Relaxed structures: AgCuF4

Films of AgCuF4 with (001) faces were cut to different thicknesses. Each has the bulk's composition, and bare surfaces. Indices refer to the conventional cell of the ordered crystal (P21/c). The in-plane lattice was held at the bulk's, and all atoms relaxed.

AgCuF4 (P21/c), relaxed in LDA (GPAW):
{"group": "P2_1/c", "cell": {"a": 4.954, "b": 5.229, "c": 5.323, "beta": 93.56}, "sites": [["Ag", "2a", 0, 0, 0], ["Cu", "2d", 0.5, 0, 0.5], ["F", "4e", 0.185, 0.1657, 0.3983], ["F", "4e", 0.3467, 0.7036, 0.3527]]}

The (001) surface of AgCuF4 (P21/c), 5.3 Å film, relaxed in LDA (GPAW):
12
Lattice="4.9538 0 0 0 5.2293 0 0 0 17.2289" pbc="T T F"
F 3.617 1.072 6.609
F 4.361 3.519 6.712
Ag 0.319 0.02 7.299
Cu 2.909 2.609 7.314
F 1.382 1.699 7.778
F 2.045 4.155 7.858
F 3.748 1.54 9.371
F 4.411 4.313 9.451
Ag 0.52 2.634 9.93
Cu 2.884 5.223 9.915
F 1.432 0.905 10.517
F 2.176 3.687 10.62

The (001) surface of AgCuF4 (P21/c), 8.0 Å film, relaxed in LDA (GPAW):
18
Lattice="4.9538 0 0 0 5.2293 0 0 0 19.8871" pbc="T T F"
F 3.603 1.034 6.541
F 4.33 3.501 6.709
Ag 0.318 5.227 7.239
Cu 2.894 2.556 7.296
F 1.346 1.675 7.794
F 2.008 4.108 7.792
F 3.701 1.557 9.242
F 4.478 4.352 9.39
Cu 2.98 0 9.944
Ag 0.503 2.615 9.944
F 1.482 0.877 10.497
F 2.26 3.672 10.645
F 3.952 1.121 12.095
F 4.615 3.554 12.093
Ag 0.688 0.002 12.649
Cu 3.066 2.673 12.591
F 1.63 1.728 13.178
F 2.357 4.196 13.346

The (001) surface of AgCuF4 (P21/c), 10.6 Å film, relaxed in LDA (GPAW):
24
Lattice="4.9538 0 0 0 5.2293 0 0 0 22.5453" pbc="T T F"
F 3.583 1 6.513
F 4.311 3.476 6.7
Ag 0.297 5.204 7.206
Cu 2.872 2.525 7.278
F 1.97 4.079 7.746
F 1.316 1.646 7.786
F 3.676 1.622 9.188
F 4.462 4.41 9.393
Ag 0.518 2.663 9.892
Cu 2.988 0.082 9.967
F 1.463 0.925 10.533
F 2.249 3.745 10.618
F 3.879 1.13 11.927
F 4.665 3.539 12.013
Cu 3.141 2.697 12.579
Ag 0.656 0.048 12.654
F 1.666 1.795 13.152
F 2.452 4.237 13.357
F 4.159 1.464 14.8
F 4.812 4.26 14.759
Ag 0.877 2.589 15.339
Cu 3.256 5.14 15.267
F 1.817 0.861 15.845
F 2.546 3.615 16.032
